Relaxed structures: IrAl

The amount of Mo in IrAl was varied, by putting it in place of one Ir atom in cells of 32, 16 and 8 atoms. In each cell the atoms and the lattice relaxed.

IrAl (Pm-3m), relaxed in LDA (Quantum ESPRESSO):
{"group": "Pm-3m", "cell": {"a": 2.966}, "sites": [["Al", "1b", 0.5, 0.5, 0.5], ["Ir", "1a", 0, 0, 0]]}

IrAl (Pm-3m), relaxed in vdW-DF3-opt2 (Quantum ESPRESSO):
{"group": "Pm-3m", "cell": {"a": 3.008}, "sites": [["Al", "1b", 0.5, 0.5, 0.5], ["Ir", "1a", 0, 0, 0]]}

IrAl (Pm-3m), relaxed in rSCAN (VASP):
{"group": "Pm-3m", "cell": {"a": 2.994}, "sites": [["Al", "1b", 0.5, 0.5, 0.5], ["Ir", "1a", 0, 0, 0]]}

IrAl (Pm-3m), relaxed in HSE12s (our DFT code):
{"group": "Pm-3m", "cell": {"a": 2.976}, "sites": [["Al", "1b", 0.5, 0.5, 0.5], ["Ir", "1a", 0, 0, 0]]}

Mo substituting for Ir in IrAl (Pm-3m), 6.25% Mo, relaxed in r2SCAN (our DFT code):
{"group": "Fm-3m", "cell": {"a": 11.993}, "sites": [["Al", "32f", 0.1238, 0.1238, 0.1238], ["Al", "32f", 0.1243, 0.1243, 0.3757], ["Ir", "4b", 0, 0, 0.5], ["Ir", "8c", 0.25, 0.25, 0.25], ["Ir", "24d", 0, 0.25, 0.25], ["Ir", "24e", 0, 0, 0.2533], ["Mo", "4a", 0, 0, 0]]}

Mo substituting for Ir in IrAl (Pm-3m), 6.25% Mo, relaxed in PBEsol (our DFT code):
{"group": "Fm-3m", "cell": {"a": 11.976}, "sites": [["Al", "32f", 0.1239, 0.1239, 0.1239], ["Al", "32f", 0.1243, 0.1243, 0.3757], ["Ir", "4b", 0, 0, 0.5], ["Ir", "8c", 0.25, 0.25, 0.25], ["Ir", "24d", 0, 0.25, 0.25], ["Ir", "24e", 0, 0, 0.2531], ["Mo", "4a", 0, 0, 0]]}

Mo substituting for Ir in IrAl (Pm-3m), 6.25% Mo, relaxed in vdW-DF3-opt2 (Quantum ESPRESSO):
{"group": "Fm-3m", "cell": {"a": 12.054}, "sites": [["Al", "32f", 0.1239, 0.1239, 0.1239], ["Al", "32f", 0.1243, 0.1243, 0.3757], ["Ir", "4b", 0, 0, 0.5], ["Ir", "8c", 0.25, 0.25, 0.25], ["Ir", "24d", 0, 0.25, 0.25], ["Ir", "24e", 0, 0, 0.2532], ["Mo", "4a", 0, 0, 0]]}

Mo substituting for Ir in IrAl (Pm-3m), 6.25% Mo, relaxed in HSE06 (our DFT code):
{"group": "Fm-3m", "cell": {"a": 11.958}, "sites": [["Al", "32f", 0.1232, 0.1232, 0.1232], ["Al", "32f", 0.1243, 0.1243, 0.3757], ["Ir", "4b", 0, 0, 0.5], ["Ir", "8c", 0.25, 0.25, 0.25], ["Ir", "24d", 0, 0.25, 0.25], ["Ir", "24e", 0, 0, 0.2539], ["Mo", "4a", 0, 0, 0]]}

Mo substituting for Ir in IrAl (Pm-3m), 6.25% Mo, relaxed in HSE12s (our DFT code):
{"group": "Fm-3m", "cell": {"a": 11.925}, "sites": [["Al", "32f", 0.1231, 0.1231, 0.1231], ["Al", "32f", 0.1243, 0.1243, 0.3757], ["Ir", "4b", 0, 0, 0.5], ["Ir", "8c", 0.25, 0.25, 0.25], ["Ir", "24d", 0, 0.25, 0.25], ["Ir", "24e", 0, 0, 0.2541], ["Mo", "4a", 0, 0, 0]]}

Mo substituting for Ir in IrAl (Pm-3m), 12.5% Mo, relaxed in r2SCAN (our DFT code):
{"group": "Pm-3m", "cell": {"a": 6.012}, "sites": [["Al", "8g", 0.2489, 0.2489, 0.2489], ["Ir", "1b", 0.5, 0.5, 0.5], ["Ir", "3c", 0, 0.5, 0.5], ["Ir", "3d", 0, 0, 0.5], ["Mo", "1a", 0, 0, 0]]}

Mo substituting for Ir in IrAl (Pm-3m), 12.5% Mo, relaxed in PBEsol (our DFT code):
{"group": "Pm-3m", "cell": {"a": 6.002}, "sites": [["Al", "8g", 0.2489, 0.2489, 0.2489], ["Ir", "1b", 0.5, 0.5, 0.5], ["Ir", "3c", 0, 0.5, 0.5], ["Ir", "3d", 0, 0, 0.5], ["Mo", "1a", 0, 0, 0]]}

Mo substituting for Ir in IrAl (Pm-3m), 12.5% Mo, relaxed in vdW-DF3-opt2 (Quantum ESPRESSO):
{"group": "Pm-3m", "cell": {"a": 6.041}, "sites": [["Al", "8g", 0.2489, 0.2489, 0.2489], ["Ir", "1b", 0.5, 0.5, 0.5], ["Ir", "3c", 0, 0.5, 0.5], ["Ir", "3d", 0, 0, 0.5], ["Mo", "1a", 0, 0, 0]]}

Mo substituting for Ir in IrAl (Pm-3m), 12.5% Mo, relaxed in HSE06 (our DFT code):
{"group": "Pm-3m", "cell": {"a": 5.995}, "sites": [["Al", "8g", 0.2485, 0.2485, 0.2485], ["Ir", "1b", 0.5, 0.5, 0.5], ["Ir", "3c", 0, 0.5, 0.5], ["Ir", "3d", 0, 0, 0.5], ["Mo", "1a", 0, 0, 0]]}

Mo substituting for Ir in IrAl (Pm-3m), 12.5% Mo, relaxed in HSE12s (our DFT code):
{"group": "Pm-3m", "cell": {"a": 5.979}, "sites": [["Al", "8g", 0.2482, 0.2482, 0.2482], ["Ir", "1b", 0.5, 0.5, 0.5], ["Ir", "3c", 0, 0.5, 0.5], ["Ir", "3d", 0, 0, 0.5], ["Mo", "1a", 0, 0, 0]]}

Mo substituting for Ir in IrAl (Pm-3m), 25% Mo, relaxed in r2SCAN (our DFT code):
{"group": "Im-3m", "cell": {"a": 6.042}, "sites": [["Al", "8c", 0.25, 0.25, 0.25], ["Ir", "6b", 0, 0, 0.5], ["Mo", "2a", 0, 0, 0]]}

Mo substituting for Ir in IrAl (Pm-3m), 25% Mo, relaxed in PBEsol (our DFT code):
{"group": "Im-3m", "cell": {"a": 6.03}, "sites": [["Al", "8c", 0.25, 0.25, 0.25], ["Ir", "6b", 0, 0, 0.5], ["Mo", "2a", 0, 0, 0]]}

Mo substituting for Ir in IrAl (Pm-3m), 25% Mo, relaxed in LDA (Quantum ESPRESSO):
{"group": "Im-3m", "cell": {"a": 5.983}, "sites": [["Al", "8c", 0.25, 0.25, 0.25], ["Ir", "6b", 0, 0, 0.5], ["Mo", "2a", 0, 0, 0]]}

Mo substituting for Ir in IrAl (Pm-3m), 25% Mo, relaxed in vdW-DF3-opt2 (Quantum ESPRESSO):
{"group": "Im-3m", "cell": {"a": 6.069}, "sites": [["Al", "8c", 0.25, 0.25, 0.25], ["Ir", "6b", 0, 0, 0.5], ["Mo", "2a", 0, 0, 0]]}

Mo substituting for Ir in IrAl (Pm-3m), 25% Mo, relaxed in rSCAN (VASP):
{"group": "Im-3m", "cell": {"a": 6.043}, "sites": [["Al", "8c", 0.25, 0.25, 0.25], ["Ir", "6b", 0, 0, 0.5], ["Mo", "2a", 0, 0, 0]]}

Mo substituting for Ir in IrAl (Pm-3m), 25% Mo, relaxed in HSE06 (our DFT code):
{"group": "Im-3m", "cell": {"a": 6.025}, "sites": [["Al", "8c", 0.25, 0.25, 0.25], ["Ir", "6b", 0, 0, 0.5], ["Mo", "2a", 0, 0, 0]]}

Mo substituting for Ir in IrAl (Pm-3m), 25% Mo, relaxed in HSE12s (our DFT code):
{"group": "Im-3m", "cell": {"a": 6.011}, "sites": [["Al", "8c", 0.25, 0.25, 0.25], ["Ir", "6b", 0, 0, 0.5], ["Mo", "2a", 0, 0, 0]]}

Mo substituting for Ir in IrAl (Pm-3m), 25% Mo, relaxed in rev-vdW-DF2 (CP2K):
{"group": "Im-3m", "cell": {"a": 6.074}, "sites": [["Al", "8c", 0.25, 0.25, 0.25], ["Ir", "6b", 0, 0, 0.5], ["Mo", "2a", 0, 0, 0]]}
